Tetragonal Sr2PbO4 from first principles

Sr2PbO4 was modelled from Sr2SnO4 (I4/mmm) by replacing Sn by Pb.

How was it computed?
The geometry is from HSE06 (VASP, 520 eV cutoff) under symmetry constraints. Single-point runs followed with RPA@r2SCAN (VASP). Values from r2SCAN (VASP) follow a separate relaxation.

Computing times, on virtual CPUs of a shared Intel Xeon server
Method | k-points | One run
HSE06 (VASP) | 4×4×4 | 5.7 min on 16 CPUs
r2SCAN (VASP) | 7×7×7 | 3.1 min on 1 CPU
revTPSS (VASP) | 7×7×7 | 2.7 min on 1 CPU
DD-RSH-CAM (VASP) | 4×4×4 | 3.4 min on 16 CPUs
RPA@r2SCAN (VASP) | n/a | 75 min on 16 CPUs
One run is the wall time to compute the 7-atom cell from scratch, at fixed geometry with those k-points, plus any analysis of its bands, orbitals and charges, which differs between methods. One run of DD-RSH-CAM (VASP) leaves out the run for its permittivity. Semilocal runs correct the energies, forces and stresses of HSE06 (VASP) for a coarse k-mesh, and a single run's time leaves them out. The RPA's time for a cell covers about twenty starts of its program, on the primitive cell and several k-meshes, which count as one run.

A machine-learned potential finds that this structure, once disturbed, distorts and gains at least 68 meV per atom. Spin-orbit coupling is left out of the properties listed below, though the crystal holds Pb. The RPA's numerical error is about 5 meV per atom in a crystal with a clear gap and 15 in one without, or at times three times that, so it doesn't resolve smaller differences. The HSE06 k-mesh is coarse, which can put its gap about 0.05 eV off.

What does the calculation predict?
Method | Band gap (eV) | Formation energy (eV/atom) | Volume per atom (Å³) | Harmonic-mean electron mass (m_e)
HSE06 | 2.63 | −2.014 | 16.14 | n/a
r2SCAN | 1.83 | −2.221 | 16.31 | 0.414
RPA@r2SCAN | n/a | −2.202 | n/a | n/a

In HSE06 the gap is indirect; the conduction edge is mainly Pb s and O p. The hybrid DD-RSH-CAM in the program VASP disagrees on the band gap, giving 3.54 eV. Local-orbital vdW-DF-C09 in the program SIESTA disagrees on the band gap, giving 1.10 eV.

What has been measured?
A sample of this composition has been made, with a cell that fits Pbam (quoted by Zhao et al., 2015).

What is known of its stability?
At 0 K, PBEsol in the program VASP finds it unstable, with imaginary vibration at the zone centre (down to 65i cm⁻¹).

Where are the atoms?
Tetragonal, I4/mmm (No. 139), with a = 4.233 Å, c = 12.608 Å
O 4c (0, 1/2, 0), 4e (0, 0, 0.1686)
Sr 4e (0, 0, 0.3556)
Pb 2a (0, 0, 0)